Relaxed structures: NiAl3

The amount of Fe in NiAl3 was varied, by putting it in place of one Al atom (3-fold site) in cells of 64, 32 and 16 atoms. In each cell the atoms and the lattice relaxed.

NiAl3 (Pnma), relaxed in PBEsol (our DFT code):
{"group": "Pnma", "cell": {"a": 6.55, "b": 7.315, "c": 4.796}, "sites": [["Al", "4c", 0.0092, 0.75, 0.415], ["Al", "8d", 0.1715, 0.5555, 0.863], ["Ni", "4c", 0.1291, 0.25, 0.0558]]}

NiAl3 (Pnma), relaxed in LDA (CP2K):
{"group": "Pnma", "cell": {"a": 6.472, "b": 7.217, "c": 4.729}, "sites": [["Al", "4c", 0.0075, 0.75, 0.4163], ["Al", "8d", 0.1711, 0.5557, 0.8627], ["Ni", "4c", 0.1297, 0.25, 0.0558]]}

Fe substituting for Al (3-fold site) in NiAl3 (Pnma), 2.08% Fe, spin-polarized, relaxed in PBEsol (our DFT code):
64
Lattice="-6.5649 7.2797 0.0021 -6.597 -7.309 0.0208 6.5645 0.0024 9.5064" pbc="T T T"
Ni -5.725 -5.47 0.277
Ni -5.716 1.8 0.275
Al -9.815 -1.843 0.435
Al -3.186 -1.844 0.41
Al -7.738 -4.096 0.628
Al -7.682 3.215 0.627
Al -7.688 0.383 0.657
Al -1.079 0.413 0.681
Al -4.415 3.219 1.742
Al -11.038 0.396 1.776
Al -4.399 0.424 1.771
Al -4.474 -4.057 1.888
Al -6.508 5.435 1.963
Al -6.494 -1.958 2.073
Ni -9.016 1.794 2.103
Ni -2.413 1.833 2.117
Ni -4.108 -1.785 2.617
Ni -4.156 5.457 2.653
Al -6.645 1.79 2.794
Al -0.047 2.002 2.875
Al -2.155 -3.232 2.97
Al -8.785 -0.429 3.01
Al -2.142 -0.403 3.025
Al -2.186 4.052 3.018
Fe -5.428 -3.246 4.141
Al -5.466 -0.487 4.135
Al 1.075 -0.427 4.119
Al -5.461 4.03 4.127
Al -3.509 -5.314 4.299
Al -3.33 1.824 4.369
Ni -0.893 -1.864 4.503
Ni -7.492 -1.801 4.482
Ni -5.722 1.784 5.032
Al -3.319 -1.948 5.106
Ni 0.81 1.74 5.102
Al -3.238 5.436 5.167
Al -1.153 -4.091 5.383
Al -7.74 0.418 5.383
Al -1.156 0.358 5.421
Al -1.04 3.255 5.364
Al -4.514 -4.034 6.443
Al -4.396 0.394 6.495
Al 2.172 0.391 6.495
Al -4.421 3.207 6.52
Al -6.497 -1.849 6.694
Al 0.049 -1.866 6.751
Ni -2.483 -5.476 6.862
Ni -2.422 1.813 6.867
Ni -4.149 -1.83 7.417
Ni 2.425 -1.838 7.417
Al -0.1 -5.47 7.542
Al -0.068 1.787 7.549
Al -2.141 4.052 7.738
Al -2.208 -3.252 7.766
Al -2.168 -0.439 7.788
Al 4.418 -0.401 7.763
Al 1.119 -3.238 8.924
Al -5.464 -0.426 8.876
Al 1.121 -0.449 8.907
Al 1.139 4.045 8.86
Al -3.358 1.842 9.14
Al 3.213 1.805 9.097
Ni -0.836 5.461 9.215
Ni -0.876 -1.853 9.29

Fe substituting for Al (3-fold site) in NiAl3 (Pnma), 2.08% Fe, spin-polarized, relaxed in r2SCAN (our DFT code) (doubtful):
64
Lattice="-6.5731 7.2804 0.0008 -6.6029 -7.3075 0.0149 6.5768 0.0043 9.4984" pbc="T T T"
Ni -5.732 -5.475 0.269
Ni -5.721 1.806 0.265
Al -9.822 -1.844 0.424
Al -3.199 -1.84 0.404
Al -7.739 -4.096 0.62
Al -7.694 0.393 0.646
Al -7.695 3.215 0.63
Al -1.086 0.415 0.673
Al -4.414 3.218 1.744
Al -4.457 -4.07 1.84
Al -11.034 0.398 1.768
Al -4.405 0.427 1.758
Al -6.507 -1.925 2.031
Al -6.515 5.437 1.973
Ni -9.017 1.793 2.104
Ni -2.417 1.829 2.115
Ni -4.134 -1.792 2.61
Ni -4.153 5.459 2.649
Al -6.648 1.805 2.781
Al -0.047 1.961 2.84
Al -2.179 -3.227 2.985
Al -8.783 -0.437 3.004
Al -2.16 -0.412 3.019
Al -2.174 4.055 3.009
Fe -5.434 -3.254 4.108
Al -5.472 -0.461 4.121
Al 1.088 -0.427 4.123
Al -5.463 4.039 4.125
Al -3.49 -5.344 4.302
Al -3.344 1.825 4.361
Ni -0.884 -1.853 4.496
Ni -7.478 -1.812 4.486
Ni -5.728 1.794 5.021
Al -3.295 -1.913 5.118
Ni 0.817 1.759 5.084
Al -3.231 5.435 5.156
Al -1.147 -4.087 5.377
Al -7.738 0.42 5.375
Al -1.151 0.375 5.406
Al -1.071 3.24 5.368
Al -4.478 -4.053 6.46
Al -4.405 0.4 6.491
Al 2.18 0.403 6.49
Al -4.419 3.209 6.508
Al 0.054 -1.857 6.74
Al -6.512 -1.844 6.712
Ni -2.469 -5.478 6.865
Ni -2.429 1.814 6.868
Ni -4.153 -1.83 7.407
Ni 2.429 -1.832 7.402
Al -0.093 -5.473 7.527
Al -0.069 1.795 7.534
Al -2.153 4.056 7.742
Al -2.2 -3.245 7.755
Al -2.173 -0.436 7.773
Al 4.42 -0.407 7.757
Al 1.114 -3.235 8.897
Al -5.47 -0.429 8.87
Al 1.121 -0.444 8.889
Al 1.136 4.056 8.863
Al -3.36 1.839 9.13
Al 3.223 1.811 9.096
Ni -0.84 5.463 9.22
Ni -0.875 -1.845 9.268

Fe substituting for Al (3-fold site) in NiAl3 (Pnma), 4.17% Fe, spin-polarized, relaxed in PBEsol (our DFT code):
32
Lattice="-6.5775 -0.0157 -4.7002 6.6153 0.0457 -4.7531 -0.0149 -7.2665 -4.7036" pbc="T T T"
Al -0.023 -5.224 -11.322
Fe 1.205 -3.185 -10.058
Al 3.119 -5.231 -9.921
Al -3.335 -5.399 -9.795
Ni -0.876 -1.754 -9.749
Ni 0.838 -5.517 -9.109
Al -1.006 -4.01 -8.865
Al -1.125 -6.892 -8.779
Al 5.499 -6.787 -8.803
Al 2.093 -3.988 -7.776
Al -4.431 -6.856 -7.662
Al 2.204 -6.815 -7.687
Al 0.135 -1.833 -7.559
Al -4.455 -4.034 -7.538
Ni -2.411 -5.445 -7.364
Ni 4.163 -5.399 -7.363
Ni -4.076 -1.764 -6.83
Ni 2.447 -1.781 -6.817
Al -0.059 -5.483 -6.655
Al -2.102 -3.192 -6.533
Al 4.394 -3.182 -6.509
Al -2.104 -0.391 -6.458
Al 4.427 -0.361 -6.492
Al 1.145 -3.216 -5.318
Al -5.445 -0.497 -5.319
Al 1.108 -0.42 -5.347
Ni -0.867 -1.846 -4.951
Ni 0.872 -5.456 -4.432
Al -3.302 -1.962 -4.37
Al 3.386 -1.822 -4.33
Al -1.152 -4.088 -4.135
Al 0.104 -1.954 -2.663

Fe substituting for Al (3-fold site) in NiAl3 (Pnma), 4.17% Fe, spin-polarized, relaxed in r2SCAN (our DFT code) (doubtful):
32
Lattice="-6.5965 -0.0206 -4.7169 6.6182 0.0412 -4.7473 -0.0232 -7.2691 -4.7163" pbc="T T T"
Al -0.052 -5.286 -11.372
Fe 1.181 -3.214 -10.109
Al 3.128 -5.278 -9.917
Al -3.368 -5.412 -9.82
Ni -0.869 -1.776 -9.737
Ni 0.823 -5.499 -9.14
Al -1.065 -4.032 -8.86
Al -1.141 -6.885 -8.806
Al 5.491 -6.794 -8.815
Al 2.126 -4.008 -7.764
Al -4.445 -6.865 -7.692
Al 2.187 -6.811 -7.704
Al -4.465 -4.06 -7.601
Al 0.108 -1.832 -7.522
Ni -2.432 -5.457 -7.368
Ni 4.16 -5.411 -7.361
Ni -4.124 -1.777 -6.85
Ni 2.454 -1.788 -6.819
Al -0.074 -5.47 -6.681
Al -2.159 -3.197 -6.516
Al 4.417 -3.186 -6.5
Al -2.144 -0.406 -6.468
Al 4.434 -0.376 -6.483
Al 1.136 -3.214 -5.332
Al -5.47 -0.475 -5.343
Al 1.117 -0.422 -5.342
Ni -0.866 -1.838 -4.978
Ni 0.857 -5.453 -4.451
Al -3.288 -1.922 -4.362
Al 3.389 -1.832 -4.332
Al -1.159 -4.081 -4.14
Al 0.09 -1.919 -2.707

Fe substituting for Al (3-fold site) in NiAl3 (Pnma), 8.33% Fe, relaxed in PBEsol (our DFT code):
16
Lattice="-0.0005 -0.0004 4.1104 7.0749 0.0619 0.0009 0.0707 7.5103 0.0007" pbc="T T T"
Al 5.709 0.712 0.001
Ni 1.134 1.709 0
Al 3.454 2.438 0.001
Al 6.306 3.376 0.001
Fe 1.385 4.394 0
Al 3.535 5.464 0.001
Ni 5.906 5.746 0.001
Al 1.197 6.823 0.001
Al 2.469 0.711 2.056
Al 7.059 1.723 2.056
Ni 4.709 1.877 2.056
Al 2.062 3.398 2.056
Al 4.709 4.252 2.056
Al 0.178 5.245 2.056
Ni 2.509 5.852 2.056
Al 4.839 6.855 2.056

Fe substituting for Al (3-fold site) in NiAl3 (Pnma), 8.33% Fe, relaxed in r2SCAN (our DFT code):
16
Lattice="-0.0005 -0.0004 4.1101 7.0769 0.027 0.0009 0.0338 7.4981 0.0007" pbc="T T T"
Al 5.797 0.676 0.001
Ni 1.126 1.668 0
Al 3.458 2.356 0.001
Al 6.203 3.335 0.001
Fe 1.32 4.334 0.001
Al 3.489 5.377 0.001
Ni 5.865 5.707 0.001
Al 1.173 6.772 0.001
Al 2.414 0.698 2.055
Ni 4.711 1.869 2.056
Al 7.073 1.891 2.056
Al 2.15 3.405 2.056
Al 4.708 4.257 2.056
Al 0.15 5.18 2.056
Ni 2.467 5.827 2.056
Al 4.779 6.847 2.056

Fe substituting for Al (3-fold site) in NiAl3 (Pnma), 8.33% Fe, relaxed in LDA (CP2K):
16
Lattice="-0.0005 -0.0004 4.058 6.9751 0.0637 0.0009 0.0724 7.4192 0.0007" pbc="T T T"
Al 5.633 0.712 0.001
Ni 1.111 1.68 0
Al 3.396 2.409 0.001
Al 6.21 3.337 0.001
Fe 1.372 4.332 0.001
Al 3.491 5.405 0.001
Ni 5.827 5.678 0.001
Al 1.181 6.733 0.001
Al 2.427 0.702 2.029
Al 6.958 1.719 2.03
Ni 4.639 1.864 2.03
Al 2.048 3.352 2.03
Al 4.645 4.21 2.03
Al 0.182 5.17 2.03
Ni 2.479 5.781 2.03
Al 4.779 6.776 2.03
